Relaxed structures: AgGaTe2

In AgGaTe2, every Ag atom was replaced by Na or Cu. Each began in the structure of AgGaTe2, and the atoms and the lattice relaxed within its symmetry.

AgGaTe2 (P-4m2), relaxed in mBEEF (VASP):
{"group": "P-4m2", "cell": {"a": 4.372, "c": 6.4}, "sites": [["Ag", "1a", 0, 0, 0], ["Ga", "1c", 0.5, 0.5, 0.5], ["Te", "2g", 0, 0.5, 0.7412]]}

NaGaTe2 (P-4m2), relaxed in r2SCAN (VASP):
{"group": "P-4m2", "cell": {"a": 4.29, "c": 7.431}, "sites": [["Ga", "1c", 0.5, 0.5, 0.5], ["Na", "1a", 0, 0, 0], ["Te", "2g", 0, 0.5, 0.7096]]}

NaGaTe2 (P-4m2), relaxed in PBEsol (VASP):
{"group": "P-4m2", "cell": {"a": 4.257, "c": 7.457}, "sites": [["Ga", "1c", 0.5, 0.5, 0.5], ["Na", "1a", 0, 0, 0], ["Te", "2g", 0, 0.5, 0.7091]]}

NaGaTe2 (P-4m2), relaxed in mBEEF (VASP):
{"group": "P-4m2", "cell": {"a": 4.329, "c": 7.286}, "sites": [["Ga", "1c", 0.5, 0.5, 0.5], ["Na", "1a", 0, 0, 0], ["Te", "2g", 0, 0.5, 0.7113]]}

CuGaTe2 (P-4m2), relaxed in r2SCAN (VASP):
{"group": "P-4m2", "cell": {"a": 4.259, "c": 6.027}, "sites": [["Cu", "1a", 0, 0, 0], ["Ga", "1c", 0.5, 0.5, 0.5], ["Te", "2g", 0, 0.5, 0.7643]]}

CuGaTe2 (P-4m2), relaxed in PBEsol (VASP):
{"group": "P-4m2", "cell": {"a": 4.249, "c": 5.956}, "sites": [["Cu", "1a", 0, 0, 0], ["Ga", "1c", 0.5, 0.5, 0.5], ["Te", "2g", 0, 0.5, 0.7678]]}

CuGaTe2 (P-4m2), relaxed in mBEEF (VASP):
{"group": "P-4m2", "cell": {"a": 4.246, "c": 5.983}, "sites": [["Cu", "1a", 0, 0, 0], ["Ga", "1c", 0.5, 0.5, 0.5], ["Te", "2g", 0, 0.5, 0.7665]]}

NaGaTe2 (P-4m2), held on the lattice of AgGaTe2, relaxed in r2SCAN (VASP):
{"group": "P-4m2", "cell": {"a": 4.336, "c": 6.531}, "sites": [["Ga", "1c", 0.5, 0.5, 0.5], ["Na", "1a", 0, 0, 0], ["Te", "2g", 0, 0.5, 0.7216]]}

NaGaTe2 (P-4m2), held on the lattice of AgGaTe2, relaxed in PBEsol (VASP):
{"group": "P-4m2", "cell": {"a": 4.339, "c": 6.36}, "sites": [["Ga", "1c", 0.5, 0.5, 0.5], ["Na", "1a", 0, 0, 0], ["Te", "2g", 0, 0.5, 0.7232]]}

NaGaTe2 (P-4m2), held on the lattice of AgGaTe2, relaxed in mBEEF (VASP):
{"group": "P-4m2", "cell": {"a": 4.372, "c": 6.398}, "sites": [["Ga", "1c", 0.5, 0.5, 0.5], ["Na", "1a", 0, 0, 0], ["Te", "2g", 0, 0.5, 0.7222]]}
